Crystal record: ZnGeTe (P3m1)

This crystal was built from HgGeTe (P3m1) by replacing Hg by Zn.

How was it computed?
Our DFT code relaxed the cell in r2SCAN+rVV10, with our DFT code's soft PAW datasets, plane waves to 500 eV, Gaussian smearing of 0.1 eV. A copy was also relaxed with rVV10 (our DFT code) and LDA (GPAW).

Computing times, on virtual CPUs of a shared AMD EPYC server
Method | k-points | One run
r2SCAN+rVV10 (our DFT code) | 10×10×6 | 29 s on 1 CPU
r2SCAN+rVV10 (VASP) | 10×10×6 | not given
rVV10 (our DFT code) | 10×10×6 | 24 s on 1 CPU
LDA (GPAW) | 10×10×6 | not given
MS-PBEl (VASP) | 10×10×6 | not given
rSCAN (GPAW) | 10×10×6 | not given
HSE06 (our DFT code) | 6×6×4 | 41 s on 1 CPU
One run is the wall time to compute the 3-atom cell from scratch, at fixed geometry with those k-points, plus any analysis of its bands, orbitals and charges, which differs between methods.

The Fermi velocity is from interpolated bands, which at times puts it 10 to 20% too low. The density of states is a broadened average over interpolated bands, and can be 20% or more from the value at the Fermi level itself.

Where are the atoms?
The crystal is trigonal, P3m1 (No. 156), with a = 3.931 Å, c = 4.969 Å. Its sites are Ge 1b (1/3, 2/3, 0.273); Te 1c (2/3, 1/3, 0.640); Zn 1a (0, 0, 0.983).

What does the calculation predict?
Property | r2SCAN+rVV10 | rVV10 | LDA
Formation energy (eV/atom) | 0.103 | 0.043 | 0.059
Volume per atom (Å³) | 22.17 | 24.69 | 20.99
Density of states at E_F (states/eV per atom) | 0.35 | 0.37 | 0.35
Mean Fermi velocity (10⁵ m/s) | 8.1 | 6.5 | 8.2

It has no band gap in r2SCAN+rVV10.

What is known of its stability?
At 0 K, r2SCAN+rVV10 finds a vibration that is very soft or unstable. In r2SCAN+rVV10 it is unstable against its elements.